Relaxed structures: InSb

Biaxial strain was applied to InSb in the (0001) plane. Positive strain is tensile. The atoms and the rest of the lattice relaxed, so that the only stress is the imposed one.

InSb (P63mc), -0.5% biaxial strain in the (0001) plane, relaxed in PBEsol (VASP):
{"group": "P6_3mc", "cell": {"a": 4.577, "c": 7.588}, "sites": [["In", "2b", "1/3", "2/3", 0.0114], ["Sb", "2b", "1/3", "2/3", 0.6386]]}

InSb (P63mc), -1% biaxial strain in the (0001) plane, relaxed in PBEsol (VASP):
{"group": "P6_3mc", "cell": {"a": 4.554, "c": 7.609}, "sites": [["In", "2b", "1/3", "2/3", 0.0107], ["Sb", "2b", "1/3", "2/3", 0.6393]]}

InSb (P63mc), -1.5% biaxial strain in the (0001) plane, relaxed in PBEsol (VASP):
{"group": "P6_3mc", "cell": {"a": 4.531, "c": 7.63}, "sites": [["In", "2b", "1/3", "2/3", 0.01], ["Sb", "2b", "1/3", "2/3", 0.64]]}

InSb (P63mc), -1.5% biaxial strain in the (0001) plane, other dimensions held, relaxed in PBEsol (VASP):
{"group": "P6_3mc", "cell": {"a": 4.531, "c": 7.568}, "sites": [["In", "2b", "1/3", "2/3", 0.0106], ["Sb", "2b", "1/3", "2/3", 0.6394]]}
